Relaxed structures: MgAg3

One point defect at a time was put into MgAg3: Mg-on-Ag antisite (site 1 of 2); Ag vacancy (site 2 of 2). The perfect cell has 32 atoms. Its lattice was held, and the atoms relaxed.

A neutral Mg-on-Ag antisite (site 1 of 2) in MgAg3 (I4/mmm), 32-atom cell, relaxed in PBEsol (VASP):
{"group": "P4/mmm", "cell": {"a": 8.135, "c": 8.196}, "sites": [["Ag", "1d", 0.5, 0.5, 0.5], ["Ag", "2e", 0, 0.5, 0.5], ["Ag", "4j", 0.2484, 0.2484, 0], ["Ag", "8s", 0, 0.2497, 0.2534], ["Ag", "8t", 0.2499, 0.5, 0.247], ["Mg", "1a", 0, 0, 0], ["Mg", "1b", 0, 0, 0.5], ["Mg", "1c", 0.5, 0.5, 0], ["Mg", "2f", 0, 0.5, 0], ["Mg", "4k", 0.2583, 0.2583, 0.5]]}

A neutral Ag vacancy (site 2 of 2) in MgAg3 (I4/mmm), 32-atom cell, relaxed in PBEsol (VASP):
{"group": "P-4m2", "cell": {"a": 8.135, "c": 8.196}, "sites": [["Ag", "1a", 0, 0, 0], ["Ag", "1b", 0.5, 0.5, 0], ["Ag", "1c", 0.5, 0.5, 0.5], ["Ag", "2g", 0, 0.5, 0.0048], ["Ag", "2g", 0, 0.5, 0.4996], ["Ag", "4h", 0.2488, 0.2488, 0], ["Ag", "4i", 0.2495, 0.2495, 0.5], ["Ag", "4j", 0, 0.2518, 0.7479], ["Ag", "4k", 0.2493, 0.5, 0.2503], ["Mg", "4j", 0, 0.2421, 0.2579], ["Mg", "4k", 0.2498, 0.5, 0.7495]]}
